Relaxed structures: In4Se3S

Biaxial strain was applied to a sheet of In4Se3S in its plane. Positive strain is tensile. Only the atoms relaxed in the strained cells.

A sheet of In4Se3S, +0.8% biaxial strain in its plane, relaxed in r2SCAN (VASP):
8
Lattice="6.9747 0 0 0 4.0292 0 0 0 18.3881" pbc="T T F"
Se 4.651 0 6.519
S 1.163 2.015 6.697
In 0.022 0 7.786
In 3.467 2.015 7.786
In 0.006 0 10.586
In 3.488 2.015 10.585
Se 4.653 0 11.852
Se 1.165 2.015 11.858

A sheet of In4Se3S, +0.8% biaxial strain in its plane, relaxed in PBE (VASP):
8
Lattice="7.0543 0 0 0 4.0755 0 0 0 18.3881" pbc="T T F"
Se 4.704 0 6.491
S 1.176 2.038 6.678
In 0.022 0 7.772
In 3.506 2.038 7.77
In 0.006 0 10.6
In 3.528 2.038 10.597
Se 4.706 0 11.877
Se 1.178 2.038 11.884

A sheet of In4Se3S, +1.6% biaxial strain in its plane, relaxed in r2SCAN (VASP):
8
Lattice="7.0301 0 0 0 4.0612 0 0 0 18.3881" pbc="T T F"
Se 4.688 0 6.537
S 1.173 2.031 6.714
In 0.023 0 7.785
In 3.494 2.031 7.785
In 0.005 0 10.587
In 3.515 2.031 10.585
Se 4.689 0 11.834
Se 1.174 2.031 11.842

A sheet of In4Se3S, +1.6% biaxial strain in its plane, relaxed in PBE (VASP):
8
Lattice="7.1103 0 0 0 4.1078 0 0 0 18.3881" pbc="T T F"
Se 4.741 0 6.509
S 1.185 2.054 6.694
In 0.024 0 7.771
In 3.532 2.054 7.768
In 0.007 0 10.602
In 3.556 2.054 10.597
Se 4.743 0 11.859
Se 1.188 2.054 11.869

A sheet of In4Se3S, +2.4% biaxial strain in its plane, relaxed in r2SCAN (VASP):
8
Lattice="7.0854 0 0 0 4.0931 0 0 0 18.3881" pbc="T T F"
Se 4.725 0 6.555
S 1.182 2.047 6.73
In 0.025 0 7.785
In 3.519 2.047 7.783
In 0.006 0 10.588
In 3.542 2.047 10.585
Se 4.727 0 11.816
Se 1.183 2.047 11.826

A sheet of In4Se3S, +2.4% biaxial strain in its plane, relaxed in PBE (VASP):
8
Lattice="7.1663 0 0 0 4.1402 0 0 0 18.3881" pbc="T T F"
Se 4.779 0 6.527
S 1.194 2.07 6.711
In 0.026 0 7.77
In 3.558 2.07 7.766
In 0.007 0 10.603
In 3.583 2.07 10.597
Se 4.781 0 11.842
Se 1.197 2.07 11.853
